Relaxed structures from a DFT study of interstitial Pt in Si2ON2 (Cmc21)

They can include metastable forms and reference structures, such as a clean host or a free molecule. Learned potentials proposed many of the starting structures, and made any amorphous part.

A periodic cell (N32O16PtSi32, charge +4), relaxed in r2SCAN:
81
Lattice="8.8846 -5.5009 0 -8.8846 -5.5009 0 0 -5.5009 -9.712" pbc="T T T"
Si 2.887 -12.92 -9.703
Si -7.299 -10.125 -9.693
Si -1.576 -10.132 -9.695
Si -2.857 -7.422 -9.703
O 4.456 -12.521 -9.457
Pt 4.444 -9.835 -9.496
O 0.014 -15.251 -9.431
O -4.44 -12.47 -9.423
O -0.004 -9.774 -9.411
N -2.563 -14.435 -9.016
N 2.564 -8.926 -9.014
N 2.527 -14.41 -8.931
N -6.978 -11.657 -8.943
N -1.904 -11.663 -8.944
N 6.949 -11.653 -8.937
N 1.974 -11.645 -8.935
N -2.514 -8.917 -8.934
O 4.441 -9.578 -7.421
Si -1.578 -11.802 -7.262
Si 1.557 -11.835 -7.251
Si -5.994 -9.059 -7.254
Si -2.872 -9.061 -7.257
Si -1.543 -6.336 -7.252
Si 1.589 -6.296 -7.26
Si 2.797 -9.069 -7.244
Si 6.09 -9.071 -7.245
O -0.012 -12.152 -7.028
O -4.434 -9.363 -6.988
O 0.026 -6.64 -7.005
N -2.542 -13.062 -6.535
N 2.493 -13.054 -6.5
N -6.909 -10.305 -6.504
N -1.957 -10.308 -6.507
N 1.928 -10.305 -6.508
N 6.959 -10.307 -6.509
N -2.479 -7.555 -6.502
N 2.552 -7.557 -6.534
Si -1.594 -10.156 -4.835
Si 1.533 -10.15 -4.82
Si -5.994 -7.386 -4.831
Si -2.875 -7.388 -4.834
Si 2.879 -7.412 -4.829
Si 6.017 -7.413 -4.829
Si -1.524 -4.651 -4.823
Si 1.606 -4.652 -4.833
O -0.029 -9.804 -4.58
O 4.448 -7.107 -4.585
O -4.435 -7.018 -4.599
O 0.04 -4.301 -4.59
N -1.936 -11.678 -4.095
N 1.923 -11.667 -4.091
N -6.307 -8.929 -4.073
N -2.568 -8.932 -4.075
N 2.491 -8.922 -4.089
N 6.407 -8.923 -4.09
N -1.909 -6.169 -4.092
N 1.946 -6.176 -4.093
Si -2.843 -9.057 -2.405
Si 2.886 -9.074 -2.417
Si -7.319 -6.299 -2.42
Si -1.555 -6.303 -2.42
Si 1.567 -6.347 -2.43
Si 7.325 -6.347 -2.432
Si -2.868 -3.575 -2.417
Si 2.846 -3.555 -2.403
O 4.45 -9.406 -2.18
O 0.005 -12.131 -2.133
O 0.005 -6.647 -2.133
O 4.443 -3.979 -1.905
N -1.943 -10.32 -1.661
N 2.509 -7.558 -1.658
N 6.391 -7.56 -1.659
N -6.356 -7.535 -1.675
N -2.523 -7.537 -1.676
N -1.931 -4.802 -1.652
N 1.941 -4.817 -1.662
N 1.952 -10.301 -1.648
Si -6.003 -7.287 -0.026
Si -2.879 -7.292 -0.027
Si 1.502 -4.687 -0.02
Si 7.394 -4.691 -0.021

A periodic cell (N32O16PtSi32, charge +2), relaxed in r2SCAN:
81
Lattice="8.8846 -5.5009 0 -8.8846 -5.5009 0 0 -5.5009 -9.712" pbc="T T T"
O -0.012 -9.758 -9.457
O 0.08 -15.306 -9.433
O -4.466 -12.674 -9.398
O 4.352 -12.511 -9.438
Pt -0.384 -13.226 -9.142
N -2.209 -14.272 -8.963
N 1.62 -11.889 -8.984
N 6.902 -11.634 -8.953
N 2.519 -9.059 -8.973
N -6.322 -9.02 -8.958
N -2.566 -8.898 -8.958
N 1.926 -6.28 -8.962
N -1.826 -11.673 -8.946
Si -6.017 -9.143 -7.262
Si 2.941 -9.132 -7.306
Si -2.906 -9.017 -7.263
Si 6.113 -9.011 -7.251
Si 1.571 -6.402 -7.275
Si -1.569 -6.299 -7.269
Si 1.555 -11.868 -7.197
Si -1.562 -11.74 -7.165
O 4.552 -9.396 -7.243
O -0.013 -6.703 -7.066
O -4.448 -9.419 -6.994
O -0.006 -11.98 -6.75
N 2.463 -13.14 -6.524
N -2.506 -12.999 -6.508
N -6.949 -10.386 -6.535
N 2.08 -10.383 -6.523
N 7.027 -10.255 -6.536
N -1.959 -10.227 -6.513
N 2.526 -7.637 -6.544
N -2.552 -7.496 -6.538
Si 1.601 -10.214 -4.861
Si 2.875 -7.47 -4.86
Si -2.896 -7.369 -4.856
Si 1.577 -4.724 -4.854
Si -1.547 -10.105 -4.842
Si -6.026 -7.478 -4.842
Si 6.005 -7.369 -4.825
Si -1.545 -4.621 -4.842
O 0.038 -9.819 -4.647
O -4.471 -7.094 -4.601
O 4.431 -7.086 -4.594
O 0.025 -4.338 -4.573
N 1.907 -11.744 -4.107
N -1.952 -11.62 -4.097
N -6.353 -9.004 -4.102
N 2.541 -8.989 -4.11
N -2.476 -8.868 -4.096
N 6.408 -8.88 -4.093
N 1.913 -6.251 -4.117
N -1.977 -6.12 -4.114
Si 1.543 -6.396 -2.453
Si -1.599 -6.282 -2.458
Si 2.877 -9.136 -2.441
Si -2.887 -9.045 -2.447
Si -7.326 -6.396 -2.436
Si 7.305 -6.307 -2.435
Si 2.874 -3.654 -2.428
Si -2.883 -3.538 -2.43
O -4.431 -9.446 -2.15
O 4.45 -9.411 -2.158
O -0.043 -6.673 -2.202
O -0.022 -12.162 -2.146
N 1.98 -10.397 -1.677
N -1.91 -10.265 -1.687
N -6.407 -7.647 -1.675
N 2.44 -7.646 -1.672
N -2.587 -7.495 -1.711
N 6.333 -7.515 -1.667
N 1.943 -4.905 -1.665
N -1.943 -4.777 -1.666
Si -2.928 -7.345 -0.061
Si 7.36 -4.713 -0.05
Si 2.825 -7.503 -0.014
Si -7.201 -4.771 -0.009
Si 1.513 -4.724 -0.02
Si -1.569 -4.558 -0.019
Si 2.837 -2.028 -0.009
Si -2.953 -1.871 -0.002

A periodic cell (N32O16PtSi32), relaxed in r2SCAN:
81
Lattice="8.8846 -5.5009 0 -8.8846 -5.5009 0 0 -5.5009 -9.712" pbc="T T T"
O 0.002 -15.348 -9.491
O -4.462 -12.588 -9.484
O 4.463 -12.588 -9.481
O 0.003 -9.497 -9.545
Pt -0.004 -12.293 -9.228
N -2.521 -14.456 -8.978
N 2.525 -14.457 -8.976
N -6.958 -11.702 -8.973
N 6.961 -11.702 -8.973
N -2.528 -8.958 -8.976
N 2.534 -8.96 -8.975
N -1.994 -11.687 -8.948
N 1.989 -11.69 -8.947
Si -6.008 -9.094 -7.294
Si -2.871 -9.102 -7.299
Si 2.877 -9.1 -7.297
Si 6.015 -9.092 -7.295
Si -1.568 -6.347 -7.297
Si 1.571 -6.347 -7.297
Si -1.469 -11.861 -7.211
Si 1.48 -11.861 -7.207
O -4.441 -9.428 -7.034
O 4.447 -9.422 -7.033
O 0.002 -6.674 -7.037
N -6.943 -10.334 -6.551
N 6.947 -10.333 -6.551
N -2.504 -7.584 -6.552
N 2.507 -7.583 -6.551
N -2.488 -13.09 -6.546
N 2.498 -13.091 -6.545
O 0.005 -12.124 -6.462
N -1.92 -10.32 -6.548
N 1.93 -10.321 -6.546
Si -1.557 -10.178 -4.868
Si 1.566 -10.178 -4.866
Si -6.025 -7.438 -4.87
Si -2.882 -7.44 -4.881
Si 2.888 -7.441 -4.881
Si 6.033 -7.437 -4.871
Si -1.572 -4.691 -4.877
Si 1.577 -4.691 -4.876
O 0.004 -9.826 -4.584
O -4.452 -7.124 -4.633
O 4.459 -7.123 -4.636
O 0.003 -4.397 -4.621
N -1.953 -11.684 -4.111
N 1.959 -11.685 -4.11
N -6.403 -8.944 -4.113
N -2.504 -8.945 -4.119
N 2.512 -8.945 -4.118
N 6.409 -8.944 -4.114
N -1.976 -6.191 -4.125
N 1.982 -6.192 -4.124
Si -2.884 -9.099 -2.451
Si -1.579 -6.353 -2.464
Si 1.584 -6.354 -2.464
Si 2.889 -9.099 -2.449
Si -7.309 -6.337 -2.445
Si 7.312 -6.336 -2.446
Si -2.847 -3.596 -2.443
Si 2.851 -3.597 -2.443
O 0.002 -6.73 -2.31
O 0.001 -12.143 -2.2
O -4.458 -9.422 -2.2
O 4.463 -9.421 -2.199
N -1.958 -10.332 -1.686
N 1.962 -10.333 -1.685
N -6.404 -7.591 -1.684
N -2.512 -7.583 -1.692
N 2.516 -7.583 -1.69
N 6.405 -7.589 -1.684
N -1.911 -4.842 -1.693
N 1.916 -4.843 -1.691
Si -2.909 -7.453 -0.025
Si 2.91 -7.454 -0.023
Si -7.305 -4.688 -0.017
Si 7.31 -4.688 -0.018
Si -1.517 -4.629 -0.025
Si 1.522 -4.629 -0.024
Si -2.852 -1.937 -0.014
Si 2.854 -1.939 -0.014

A periodic cell (N32O16PtSi32, charge -2), relaxed in r2SCAN:
81
Lattice="8.8846 -5.5009 0 -8.8846 -5.5009 0 0 -5.5009 -9.712" pbc="T T T"
Si -2.906 -12.922 -9.71
Si 2.909 -12.928 -9.711
Si -7.294 -10.187 -9.704
Si 7.307 -10.177 -9.705
Si -2.832 -7.465 -9.702
Si 2.835 -7.478 -9.701
O 0.008 -15.383 -9.477
O -4.484 -12.657 -9.432
O 4.486 -12.646 -9.441
O 0.002 -9.548 -9.274
N -2.48 -8.967 -8.961
N 2.484 -8.981 -8.962
N -2.474 -14.427 -8.939
N 2.492 -14.438 -8.941
N -6.943 -11.702 -8.948
N 2.106 -11.651 -8.863
N 6.947 -11.689 -8.947
N -2.114 -11.636 -8.863
Si -1.603 -11.803 -7.251
Si 1.599 -11.813 -7.25
Si -6.028 -9.086 -7.266
Si -2.865 -9.077 -7.296
Si 2.871 -9.09 -7.298
Si 6.035 -9.079 -7.266
Si -1.573 -6.336 -7.269
Si 1.581 -6.345 -7.269
O -0.003 -12.086 -7.068
O -4.448 -9.379 -7.036
O 4.456 -9.39 -7.045
O 0.003 -6.655 -7.032
N -2.448 -13.086 -6.5
N 2.438 -13.099 -6.499
N -6.923 -10.342 -6.516
N -1.963 -10.305 -6.486
N 1.97 -10.318 -6.487
N 6.938 -10.33 -6.516
N -2.499 -7.571 -6.514
N 2.505 -7.583 -6.515
Si 1.582 -10.152 -4.827
Si -1.576 -10.143 -4.826
Si -6.067 -7.442 -4.839
Si -2.9 -7.398 -4.829
Si 2.904 -7.411 -4.828
Si 6.07 -7.434 -4.837
Si -1.587 -4.725 -4.819
Si 1.597 -4.735 -4.82
O -4.497 -7.152 -4.652
O 0.004 -9.839 -4.603
O 4.498 -7.157 -4.64
O 0.006 -4.454 -4.638
N -1.929 -11.664 -4.082
N 1.93 -11.676 -4.083
N -6.451 -8.922 -4.087
N -2.52 -8.924 -4.085
N 2.529 -8.937 -4.085
N 6.468 -8.909 -4.084
N -2.136 -6.123 -4.039
N 2.132 -6.139 -4.039
O -0.004 -6.934 -3.139
Si -2.928 -9.075 -2.421
Si 2.935 -9.084 -2.421
Si -1.415 -6.426 -2.355
Si 1.413 -6.433 -2.357
Si -7.3 -6.325 -2.408
Si 7.307 -6.315 -2.408
Si -2.81 -3.606 -2.426
Si 2.82 -3.617 -2.426
O 0.003 -12.109 -2.15
O 4.5 -9.462 -2.208
O 4.395 -3.971 -2.207
N -1.971 -10.309 -1.66
N 1.987 -10.322 -1.659
N -6.397 -7.583 -1.67
N -2.626 -7.567 -1.686
N 2.616 -7.58 -1.685
N 6.402 -7.572 -1.67
N -1.858 -4.807 -1.696
N 1.863 -4.815 -1.699
Pt -0.001 -6.769 -0.465
Si -1.451 -4.724 -0.019
Si 1.45 -4.735 -0.023

A periodic cell (N32O16PtSi32, charge -4), relaxed in r2SCAN:
81
Lattice="8.8846 -5.5009 0 -8.8846 -5.5009 0 0 -5.5009 -9.712" pbc="T T T"
Si -2.93 -12.91 -9.688
Si -7.4 -10.162 -9.652
Si -1.579 -10.146 -9.669
Si 2.799 -7.502 -9.697
Si -2.844 -7.35 -9.705
Si -1.357 -15.567 -9.623
Si 1.579 -10.322 -9.598
O -4.511 -12.59 -9.508
O 4.458 -12.5 -9.5
O 0.003 -9.903 -9.424
N -2.564 -14.405 -8.972
N 1.797 -11.92 -8.992
N 7.021 -11.666 -9.009
N -6.111 -9.069 -9.022
N 1.853 -6.28 -8.981
N -2.031 -11.637 -8.917
N 2.518 -9.032 -8.941
N -2.487 -8.878 -8.948
Pt 0.098 -15.084 -7.747
Si 1.018 -12.813 -7.594
Si -1.284 -6.128 -7.363
Si -5.962 -9.142 -7.285
Si 6.013 -9.032 -7.28
Si -2.829 -8.927 -7.253
Si 1.472 -6.331 -7.292
Si -1.655 -11.726 -7.232
Si 2.844 -9.113 -7.224
O 4.457 -9.322 -7.051
O -4.38 -9.302 -6.981
O -0.082 -11.816 -6.896
O 0.034 -7.027 -6.815
N -2.452 -7.425 -6.553
N 2.424 -13.166 -6.54
N -2.527 -13.007 -6.499
N 2.019 -10.297 -6.486
N -2.014 -10.225 -6.483
N 2.554 -7.534 -6.547
N -6.731 -10.438 -6.434
N 6.819 -10.288 -6.427
Si 1.589 -10.21 -4.925
Si 2.867 -7.482 -4.87
Si -6.071 -7.43 -4.907
Si -2.878 -7.364 -4.902
Si -1.565 -10.107 -4.831
Si 6.026 -7.385 -4.822
Si -1.574 -4.658 -4.824
Si 1.636 -4.738 -4.827
O -4.476 -7.128 -4.663
O 0.007 -9.855 -4.57
O 4.446 -7.159 -4.551
O 0.033 -4.463 -4.618
N 1.924 -11.72 -4.093
N -1.988 -11.612 -4.077
N 2.488 -8.967 -4.067
N -6.423 -8.949 -4.072
N -2.482 -8.856 -4.075
N 6.507 -8.859 -4.056
N 1.985 -6.232 -4.048
N -2.006 -6.135 -4.046
Si 2.915 -9.162 -2.425
Si -2.894 -9.056 -2.401
Si 1.598 -6.406 -2.386
Si -7.294 -6.329 -2.413
Si -1.577 -6.322 -2.4
Si 7.286 -6.235 -2.391
Si 2.805 -3.619 -2.4
Si -2.798 -3.537 -2.409
O 4.525 -9.386 -2.251
O -0.017 -12.071 -2.218
O -4.485 -9.334 -2.218
O -0.004 -6.68 -2.203
N 2.534 -7.651 -1.673
N 6.423 -7.545 -1.66
N 2.187 -10.456 -1.618
N -2.101 -10.317 -1.612
N -6.504 -7.658 -1.645
N -2.526 -7.53 -1.645
N 1.964 -4.908 -1.605
N -1.899 -4.795 -1.642
O 0.068 -9.695 -0.733
Si 2.919 -7.505 -0.002

A periodic cell (N32O16PtSi32, charge -1, atomic moments summing to 0.8 μB), relaxed in r2SCAN:
81
Lattice="8.8846 -5.5009 0 -8.8846 -5.5009 0 0 -5.5009 -9.712" pbc="T T T"
Si -7.299 -10.188 -9.708
Si 7.306 -10.186 -9.708
Si -2.857 -7.451 -9.702
Si 2.861 -7.454 -9.703
O 0.004 -15.389 -9.473
O -4.457 -12.617 -9.425
O 4.461 -12.614 -9.425
O 0.003 -9.581 -9.307
N -2.508 -8.966 -8.964
N 2.513 -8.969 -8.964
N -2.482 -14.435 -8.946
N 2.49 -14.438 -8.946
N -6.938 -11.698 -8.949
N -2.001 -11.669 -8.902
N 2.002 -11.674 -8.903
N 6.942 -11.695 -8.949
Si -6.028 -9.085 -7.27
Si -2.876 -9.079 -7.29
Si 2.881 -9.083 -7.29
Si 6.033 -9.083 -7.271
Si -1.573 -6.34 -7.272
Si 1.578 -6.342 -7.273
Si -1.583 -11.813 -7.241
Si 1.585 -11.816 -7.241
O 0.001 -12.099 -6.994
O -4.452 -9.393 -7.034
O 4.458 -9.395 -7.036
O 0.002 -6.663 -7.036
N -2.462 -13.083 -6.512
N 2.464 -13.086 -6.512
N -6.936 -10.334 -6.52
N -1.965 -10.311 -6.502
N 1.97 -10.315 -6.502
N 6.942 -10.331 -6.52
N -2.503 -7.574 -6.518
N 2.508 -7.577 -6.518
Si -1.574 -10.15 -4.837
Si 1.58 -10.153 -4.837
Si -6.058 -7.434 -4.842
Si -2.901 -7.411 -4.837
Si 2.906 -7.414 -4.838
Si 6.062 -7.432 -4.841
Si -1.585 -4.716 -4.831
Si 1.591 -4.719 -4.831
O 0.003 -9.828 -4.618
O -4.488 -7.14 -4.633
O 4.492 -7.141 -4.631
O 0.004 -4.452 -4.619
N -1.925 -11.671 -4.089
N 1.928 -11.674 -4.09
N -6.445 -8.92 -4.09
N -2.519 -8.931 -4.091
N 2.526 -8.935 -4.091
N 6.453 -8.917 -4.089
N -2.095 -6.142 -4.056
N 2.099 -6.146 -4.055
O 0.001 -6.935 -2.945
Si -2.925 -9.091 -2.429
Si 2.93 -9.093 -2.428
Si -1.488 -6.404 -2.384
Si 1.491 -6.406 -2.384
Si -7.304 -6.325 -2.413
Si 7.309 -6.323 -2.413
Si -2.82 -3.601 -2.429
Si 2.826 -3.604 -2.429
O 0.002 -12.124 -2.152
O -4.389 -3.969 -2.202
O 4.395 -3.972 -2.203
N -1.969 -10.315 -1.664
N 1.976 -10.319 -1.664
N -6.386 -7.577 -1.669
N -2.616 -7.573 -1.691
N 2.618 -7.576 -1.691
N 6.39 -7.574 -1.669
N -1.859 -4.812 -1.69
N 1.864 -4.815 -1.69
Pt 0.002 -6.834 -0.4
Si -2.89 -7.432 -0.001
Si 2.894 -7.435 -0.001
Si -1.482 -4.683 -0.013
Si 1.486 -4.685 -0.013

A periodic cell (N32O16PtSi32, charge +1, atomic moments summing to 0.9 μB), relaxed in r2SCAN:
81
Lattice="8.8846 -5.5009 0 -8.8846 -5.5009 0 0 -5.5009 -9.712" pbc="T T T"
O 0.06 -15.432 -9.451
O 4.364 -12.525 -9.452
O -0.019 -9.777 -9.457
O -4.447 -12.669 -9.425
Pt -0.271 -13.149 -9.174
N -2.315 -14.343 -8.958
N -6.927 -11.774 -8.952
N 1.717 -11.818 -8.962
N 6.891 -11.649 -8.951
N -6.349 -9.008 -8.961
N 2.523 -9.034 -8.961
N -2.559 -8.887 -8.96
N -1.93 -11.62 -8.941
Si -6.026 -9.131 -7.271
Si 2.93 -9.121 -7.291
Si -2.902 -9.035 -7.272
Si 6.092 -9.033 -7.273
Si 1.571 -6.393 -7.279
Si -1.575 -6.31 -7.279
Si 1.553 -11.852 -7.201
Si -1.554 -11.767 -7.213
O 4.524 -9.397 -7.151
O -0.012 -6.699 -7.071
O -4.456 -9.41 -7.008
O 0 -11.954 -6.725
N 2.46 -13.13 -6.522
N -2.492 -13.023 -6.52
N -6.95 -10.377 -6.534
N 2.063 -10.368 -6.51
N -1.965 -10.251 -6.52
N 7.004 -10.277 -6.536
N 2.513 -7.625 -6.532
N -2.541 -7.518 -6.535
Si 1.594 -10.204 -4.854
Si -1.552 -10.122 -4.855
Si 2.881 -7.462 -4.857
Si -2.893 -7.387 -4.857
Si 1.575 -4.718 -4.856
Si -1.557 -4.638 -4.851
Si -6.03 -7.47 -4.845
Si 6.019 -7.381 -4.844
O 0.03 -9.819 -4.636
O -4.47 -7.105 -4.606
O 4.442 -7.095 -4.605
O 0.017 -4.356 -4.583
N 1.917 -11.732 -4.102
N -1.947 -11.633 -4.099
N -6.37 -8.991 -4.1
N 2.531 -8.975 -4.099
N -2.48 -8.885 -4.098
N 6.409 -8.89 -4.099
N 1.935 -6.233 -4.111
N -1.986 -6.133 -4.111
Si -1.601 -6.29 -2.452
Si -2.881 -9.053 -2.442
Si 2.877 -9.124 -2.431
Si -7.319 -6.387 -2.431
Si 1.55 -6.379 -2.449
Si 7.307 -6.306 -2.434
Si 2.871 -3.642 -2.427
Si -2.873 -3.54 -2.434
O -0.015 -12.166 -2.16
O -4.435 -9.443 -2.168
O 4.453 -9.4 -2.166
O -0.036 -6.664 -2.239
N 1.985 -10.389 -1.675
N -1.917 -10.276 -1.684
N -6.401 -7.636 -1.67
N 2.445 -7.629 -1.667
N -2.566 -7.513 -1.703
N 6.343 -7.521 -1.672
N 1.939 -4.886 -1.661
N -1.937 -4.778 -1.673
Si 2.827 -7.484 -0.004
Si -2.884 -7.377 -0.032
Si -7.23 -4.775 -0.007
Si 1.524 -4.705 -0.005
Si 7.339 -4.701 -0.029
Si -1.59 -4.576 -0.01
Si 2.868 -2.012 -0.004
Si -2.942 -1.873 -0.004

A periodic cell (N32O16PtSi32, charge +3, atomic moments summing to 0.8 μB), relaxed in r2SCAN:
81
Lattice="8.8846 -5.5009 0 -8.8846 -5.5009 0 0 -5.5009 -9.712" pbc="T T T"
O 0.007 -15.297 -9.478
Pt -0.002 -12.596 -9.509
O 0.002 -9.742 -9.451
O -4.454 -12.546 -9.428
O 4.456 -12.536 -9.436
N -2.475 -14.417 -8.956
N 2.495 -14.427 -8.957
N -6.962 -11.69 -8.953
N -1.888 -11.7 -9.031
N 1.886 -11.709 -9.033
N 6.966 -11.682 -8.952
N -2.533 -8.927 -8.961
N 2.536 -8.936 -8.962
O -0.002 -12.343 -7.434
Si -1.655 -11.839 -7.261
Si 1.654 -11.846 -7.263
Si -5.996 -9.116 -7.272
Si -2.861 -9.065 -7.277
Si 2.867 -9.072 -7.279
Si 6.004 -9.112 -7.272
Si -1.557 -6.332 -7.274
Si 1.563 -6.337 -7.275
O 4.433 -9.434 -7.051
O -4.424 -9.43 -7.04
O 0.002 -6.665 -7.019
N -1.895 -10.328 -6.553
N 1.902 -10.336 -6.553
N -2.522 -13.078 -6.527
N 2.521 -13.084 -6.528
N -6.94 -10.329 -6.522
N 6.949 -10.322 -6.522
N -2.489 -7.572 -6.526
N 2.493 -7.579 -6.527
Si -2.848 -7.426 -4.853
Si 2.851 -7.432 -4.854
Si -1.555 -4.658 -4.851
Si 1.563 -4.664 -4.852
Si -1.565 -10.182 -4.844
Si 1.572 -10.187 -4.845
Si -5.976 -7.426 -4.835
Si 5.98 -7.42 -4.834
O 0.004 -9.855 -4.615
O -4.412 -7.066 -4.598
O 4.415 -7.069 -4.595
O 0.005 -4.293 -4.599
N -1.938 -11.697 -4.111
N 1.94 -11.703 -4.112
N 2.517 -8.956 -4.115
N -6.349 -8.949 -4.113
N -2.509 -8.95 -4.114
N 6.359 -8.942 -4.111
N -1.867 -6.202 -4.095
N 1.869 -6.21 -4.096
Si -2.88 -9.12 -2.45
Si 2.885 -9.125 -2.45
Si -7.318 -6.35 -2.436
Si -1.605 -6.332 -2.425
Si 1.605 -6.337 -2.425
Si 7.324 -6.344 -2.434
Si -2.88 -3.571 -2.442
Si 2.886 -3.577 -2.442
O 0.002 -12.179 -2.177
O -4.442 -9.428 -2.149
O 4.449 -9.423 -2.149
O -0.001 -6.755 -1.921
N -1.934 -10.328 -1.681
N 1.945 -10.336 -1.681
N -6.377 -7.579 -1.673
N -2.516 -7.586 -1.685
N 2.513 -7.593 -1.684
N 6.382 -7.573 -1.672
N -1.915 -4.809 -1.694
N 1.919 -4.816 -1.695
Si -2.949 -7.466 -0.041
Si 2.953 -7.472 -0.042
Si -7.306 -4.696 -0.014
Si 7.319 -4.691 -0.014
Si -1.564 -4.562 -0.045
Si 1.567 -4.569 -0.046
Si -2.857 -1.895 -0.004
Si 2.859 -1.904 -0.005

A periodic cell (N32O16PtSi32, charge +2), relaxed in r2SCAN:
81
Lattice="8.8846 -5.5009 0 -8.8846 -5.5009 0 0 -5.5009 -9.712" pbc="T T T"
Si -2.894 -12.903 -9.7
Si -7.374 -10.225 -9.691
Si -1.547 -10.225 -9.691
Si 1.61 -10.143 -9.702
Si 7.237 -10.145 -9.702
Si 2.859 -7.401 -9.699
O 4.423 -12.851 -9.553
O -0.076 -15.567 -9.406
O -4.459 -12.629 -9.435
O 0.039 -10.06 -9.404
N -2.453 -14.377 -8.918
N 2.331 -14.427 -8.901
N -6.908 -11.671 -8.918
N -2.008 -11.673 -8.919
N -2.37 -8.927 -8.901
N 2.417 -8.876 -8.918
N 2.276 -11.586 -8.84
N 6.571 -11.587 -8.839
Pt 4.425 -11.193 -8.474
Si -1.578 -11.824 -7.27
Si 2.783 -9.037 -7.255
Si 6.067 -9.038 -7.255
Si 1.542 -6.323 -7.269
O 0.021 -12.159 -7.163
Si 1.601 -11.827 -7.199
O 4.424 -9.486 -7.219
O -4.461 -9.402 -7.151
Si -6.057 -9.096 -7.245
Si -2.865 -9.098 -7.244
O -0.057 -6.659 -7.165
Si -1.637 -6.327 -7.2
N -2.511 -13.056 -6.485
N 2.489 -13.088 -6.471
N -6.977 -10.33 -6.488
N -1.947 -10.331 -6.488
N 1.934 -10.306 -6.475
N 6.915 -10.307 -6.475
N -2.525 -7.588 -6.471
N 2.477 -7.554 -6.485
Si -1.583 -10.167 -4.816
Si 1.553 -10.163 -4.8
Si -6.025 -7.427 -4.799
Si -2.895 -7.428 -4.799
Si 2.854 -7.408 -4.808
Si 5.996 -7.409 -4.808
Si -1.589 -4.663 -4.8
Si 1.546 -4.666 -4.816
O -0.015 -9.826 -4.565
O -4.46 -7.082 -4.553
O 4.425 -7.071 -4.583
O -0.021 -4.326 -4.564
N -1.939 -11.685 -4.071
N 1.916 -11.685 -4.072
N -6.391 -8.943 -4.067
N -2.53 -8.944 -4.067
N 2.506 -8.933 -4.073
N 6.343 -8.934 -4.072
N -1.952 -6.185 -4.072
N 1.905 -6.183 -4.071
Si -2.902 -9.081 -2.402
Si 2.847 -9.097 -2.406
Si -7.326 -6.336 -2.402
Si -1.595 -6.338 -2.402
Si 1.526 -6.319 -2.412
Si 7.323 -6.32 -2.412
Si -2.884 -3.597 -2.405
Si 2.865 -3.579 -2.402
O -0.007 -12.151 -2.123
O -4.461 -9.42 -2.123
O 4.424 -9.355 -2.103
O -0.029 -6.65 -2.124
N -6.397 -7.571 -1.651
N -2.522 -7.573 -1.652
N 2.419 -7.586 -1.656
N 6.431 -7.587 -1.656
N -1.983 -10.33 -1.643
N 1.918 -10.323 -1.641
N -1.955 -4.824 -1.641
N 1.943 -4.827 -1.644
Si 2.763 -7.535 -0.022
Si -2.801 -2.035 -0.021

A periodic cell (N32O16PtSi32, charge +1, atomic moments summing to 0.9 μB), relaxed in r2SCAN:
81
Lattice="8.8846 -5.5009 0 -8.8846 -5.5009 0 0 -5.5009 -9.712" pbc="T T T"
Si -1.552 -10.165 -9.663
Si 1.567 -10.205 -9.666
O 0.025 -15.3 -9.507
O -4.48 -12.595 -9.54
O 4.475 -12.585 -9.468
O 0.008 -10.016 -9.22
N 2.549 -14.456 -8.988
N -2.495 -14.398 -8.979
N -6.973 -11.7 -8.992
N -2.015 -11.658 -8.96
N 1.99 -11.718 -8.972
N 6.974 -11.644 -8.983
N 2.507 -8.952 -8.975
N -2.458 -8.891 -8.973
Si 1.577 -11.854 -7.307
Si -1.568 -11.808 -7.301
Si -5.978 -9.094 -7.311
Si 2.884 -9.097 -7.298
Si 6.023 -9.052 -7.304
Si -2.84 -9.045 -7.296
Si -1.555 -6.295 -7.305
Si 1.578 -6.34 -7.307
O 0 -12.173 -7.084
O -4.405 -9.392 -7.058
O 4.457 -9.402 -7.057
O 0.008 -6.64 -7.038
N 2.509 -13.09 -6.555
N -6.895 -10.342 -6.566
N 1.959 -10.341 -6.553
N 6.958 -10.286 -6.556
N 2.504 -7.585 -6.555
N -2.5 -13.042 -6.546
N -1.909 -10.285 -6.548
N -2.486 -7.529 -6.549
Si 1.59 -10.173 -4.887
Si -1.552 -10.128 -4.878
Si -5.981 -7.428 -4.897
Si -2.85 -7.372 -4.877
Si 2.89 -7.434 -4.888
Si 6.026 -7.39 -4.879
Si 1.612 -4.686 -4.904
Si -1.541 -4.633 -4.893
O 0.043 -4.324 -4.686
O 0.025 -9.834 -4.607
O -4.425 -7.052 -4.622
O 4.453 -7.091 -4.617
N -6.299 -8.967 -4.162
N 1.946 -11.7 -4.138
N -1.953 -11.633 -4.122
N -2.475 -8.881 -4.119
N 2.541 -8.949 -4.125
N 6.439 -8.889 -4.115
N 1.952 -6.198 -4.126
N -1.919 -6.131 -4.111
Si 2.937 -9.092 -2.457
Si -2.853 -9.017 -2.451
Si 1.585 -6.394 -2.466
Si -7.296 -6.281 -2.481
Si 7.255 -6.249 -2.454
Si 2.911 -3.599 -2.489
Si -2.826 -3.535 -2.451
Si -1.531 -6.305 -2.449
O -0.024 -12.109 -2.184
O -4.421 -9.386 -2.172
O 4.509 -9.45 -2.192
O 0.021 -6.71 -2.191
Pt 0.358 -3.284 -1.953
N -1.927 -10.25 -1.69
N 1.981 -10.316 -1.698
N -6.449 -7.598 -1.706
N 2.566 -7.574 -1.704
N -2.517 -7.496 -1.697
N 6.379 -7.515 -1.696
N 1.903 -4.836 -1.691
N -1.766 -4.72 -1.691
Si -2.898 -7.397 -0.019
Si 2.916 -7.44 -0.017
Si -7.295 -4.667 -0.019
Si 7.334 -4.624 -0.013
Si -2.841 -1.883 -0.008
Si 2.839 -1.938 -0.006
